Relaxed structures: Na2TaNbO6

In Na2TaNbO6, one Ta atom in 4 was replaced by Zr or Hf. All runs used one cell of 40 atoms, in which the atoms and the lattice relaxed.

Zr substituting for Ta in Na2TaNbO6 (R3), 1 in 4, spin-polarized, relaxed in PBEsol (VASP):
{"group": "R3", "cell": {"a": 10.733, "c": 15.625}, "sites": [["Na", "3a", 0, 0, 0.3606], ["Na", "3a", 0, 0, 0.6406], ["Na", "9b", 0.0009, 0.5, 0.3601], ["Na", "9b", 0.1668, 0.8331, 0.9745], ["Nb", "3a", 0, 0, 0.8484], ["Nb", "9b", 0.1649, 0.3337, 0.1817], ["O", "9b", 0.0069, 0.808, 0.5703], ["O", "9b", 0.0078, 0.3067, 0.5711], ["O", "9b", 0.0319, 0.864, 0.2412], ["O", "9b", 0.0322, 0.6725, 0.0944], ["O", "9b", 0.0384, 0.1841, 0.0946], ["O", "9b", 0.1406, 0.4713, 0.0943], ["O", "9b", 0.1604, 0.0278, 0.761], ["O", "9b", 0.1715, 0.1396, 0.9046], ["Ta", "9b", 0.1654, 0.8315, 0.4847], ["Zr", "3a", 0, 0, 0.1527]]}

Hf substituting for Ta in Na2TaNbO6 (R3), 1 in 4, spin-polarized, relaxed in PBEsol (VASP):
{"group": "R3", "cell": {"a": 10.722, "c": 15.621}, "sites": [["Hf", "3a", 0, 0, 0.1547], ["Na", "3a", 0, 0, 0.3611], ["Na", "3a", 0, 0, 0.6407], ["Na", "9b", 0.0006, 0.5003, 0.6411], ["Na", "9b", 0.1665, 0.3337, 0.6936], ["Nb", "3a", 0, 0, 0.8485], ["Nb", "9b", 0.1651, 0.3337, 0.1812], ["O", "9b", 0.0068, 0.8074, 0.5704], ["O", "9b", 0.0073, 0.3063, 0.5712], ["O", "9b", 0.0301, 0.8635, 0.2405], ["O", "9b", 0.0326, 0.6722, 0.094], ["O", "9b", 0.038, 0.1818, 0.0951], ["O", "9b", 0.1403, 0.4703, 0.0942], ["O", "9b", 0.1604, 0.0273, 0.761], ["O", "9b", 0.1717, 0.1395, 0.9046], ["Ta", "9b", 0.1658, 0.8318, 0.4847]]}
